BaCaGa (P4/nmm)

BaCaGa was modelled from BaCaZn (P4/nmm) by replacing Zn by Ga.

Method
The DFT code relaxed the cell in r2SCAN, with the DFT code's soft PAW datasets, plane waves to 500 eV, Gaussian smearing of 0.1 eV. A copy was also relaxed with the hybrid HSE06.

Computing times, on virtual CPUs of a shared Intel Xeon server
Method | k-points | One run
r2SCAN | 9×9×3 | 66 s on 1 CPU
r2SCAN+SOC | 9×9×3 | 2.1 min on 2 CPUs
HSE06 | 7×7×3 | 88 s on 4 CPUs
HSEsol+SOC | 7×7×3 | 6.5 min on 16 CPUs
One run is the wall time to compute the 6-atom cell from scratch, at fixed geometry with those k-points, plus any analysis of its bands, orbitals and charges, which differs between methods.

The plasma energy is the unscreened one, from the bands' slopes on the Fermi surface, which was sampled on a fine grid of its own, and not on the k-mesh. It is not the plasmon's energy, which is shifted by transitions between bands. Among metals that have been measured, Drude fits to optical data mostly come within 10% of such values for simple and noble metals. They are up to about 40% lower for transition metals and their compounds, and lower still for strongly correlated ones. The mean over directions is a root mean square, and can be far from the value in any one direction: here the values in the basal plane and along c differ by a factor of up to 2.7. The resistivity is only the part that phonons cause in a perfect, ordered crystal, by the Boltzmann equation with harmonic phonons and no thermal expansion. In tests, half of 74 compounds measured 1.1 to 2 times r2SCAN's value, or 1.2 to 2.1 times PBEsol's, in part from their defects. A quarter measured more, carbides often several times as much, and a few about a third less than was computed. The mean over directions is the inverse of the mean conductivity, and is near a polycrystal's value. HSE06 tends to make a metal's bands too wide and its moments too large, so a GGA is often nearer to measurement.

Structure
Tetragonal, P4/nmm (No. 129, origin choice 1), with a = 3.951 Å, c = 13.822 Å
Ca 2c (1/2, 0, 0.4060)
Ga 2c (0, 1/2, 0.3050)
Ba 2c (1/2, 0, 0.1479)

Properties
Property | r2SCAN | HSE06
Formation energy (eV/atom) | −0.340 | −0.301
Volume per atom (Å³) | 35.97 | 36.82
Resistivity from phonons at 300 K (mean over directions), in μΩ cm | 43.1 | n/a
Drude plasma energy (mean over directions), in eV | 3.35 | n/a

It has no band gap in r2SCAN. It has none in HSE06 or HSEsol+SOC either.

Stability
At 0 K, r2SCAN finds no imaginary vibration in a supercell of 108 atoms.